BaBVO5 (P3221)

The starting structure is that of SrBPO5 (P3221), with P replaced by V, and Sr replaced by Ba.

VASP relaxed the atoms and the lattice in PBE+U, with PBE PAW potentials (B, O, V_pv, Ba_sv_GW), a 520 eV cutoff, Gaussian smearing of 0.05 eV, U = 3.25 eV on V d and 4×4×3 k-points along the computed cell's own vectors. r2SCAN was run once at that geometry, with no U, from the same starting spins. The spins are collinear and spin–orbit coupling is left out, so no moment has an orbital part. An atom's moment is the part within a sphere round it, so the atoms' moments needn't add up to the cell's.

Computing times, on virtual CPUs of a shared server
Method | k-points | Work | Runs | Total CPU time
PBE+U (VASP) | 4×4×3 | 1 cell of 24 atoms, relaxed | 3 | 72 min
r2SCAN (VASP) | 4×4×3 | 1 cell of 24 atoms, fixed geometry | 1 | 41 min
A total includes any relaxation, mostly from another method's geometry, and further runs for band edges, spin states, other properties or references, whose cells and meshes can differ.

The PBE+U formation energy is against the pure elements, each relaxed by the same method but with no U on V. It includes the fitted corrections of Wang et al. (2021) that the Materials Project uses: −0.687 eV for each O and −1.700 eV for each V. In a test on known compounds, such values lay typically 0.05 eV per atom from measured enthalpies, and over 0.18 in one case of ten. It doesn't show whether the crystal is stable against other compounds.

The crystal is trigonal (P3221). Its 24-atom cell in POSCAR format:
BaBVO5
1.0
7.5018 0 0
-3.7509 6.4967 0
0 0 7.1585
B O V Ba
3 15 3 3
Direct
0.097 0.097 0.5
0 0.903 0.8333
0.903 0 0.1667
0.9746 0 0.6667
0.8536 0.4481 0.4819
0.0254 0.0254 0
0.8618 0.1795 0.1852
0.8205 0.6823 0.8519
0.3177 0.1382 0.5186
0.4055 0.5519 0.8514
0.5945 0.1464 0.8153
0.1795 0.8618 0.8148
0.6823 0.8205 0.1481
0.5519 0.4055 0.1486
0.4481 0.8536 0.5181
0 0.9746 0.3333
0.1464 0.5945 0.1847
0.1382 0.3177 0.4814
0.6016 0.6016 0
0.3984 0 0.6667
0 0.3984 0.3333
0 0.3853 0.8333
0.3853 0 0.1667
0.6147 0.6147 0.5

Spin moments in μB, in the same order of atoms:
PBE+U: 0.00 0.00 0.00 0.00 0.00 0.00 0.00 0.00 0.00 0.00 0.00 0.00 0.00 0.00 0.00 0.00 0.00 0.00 0.00 0.00 0.00 0.00 0.00 0.00
r2SCAN: 0.00 0.00 0.00 0.00 0.00 0.00 0.00 0.00 0.00 0.00 0.00 0.00 0.00 0.00 0.00 0.00 0.00 0.00 0.00 0.00 0.00 0.00 0.00 0.00

Property | Method and value
Net spin moment of the 24-atom cell | PBE+U gives 0.00 μB, r2SCAN gives 0.01 μB
Formation energy | PBE+U gives −2.903 eV/atom
Volume | PBE+U gives 14.54 Å³ per atom

In PBE+U the state given has no atom with a moment of 0.1 μB or more, and a gap at the computed k-points. Its spins started with sizes of 3 μB on V. The crystal was first relaxed from a start with parallel spins, and one other pattern of signs was then tried at that geometry. That ended with much the same moments as the first. An order that wasn't tried may lie lower. The relaxation kept the symmetry of the atoms and their starting spins. Any distortions of under 0.02 Å were then averaged out.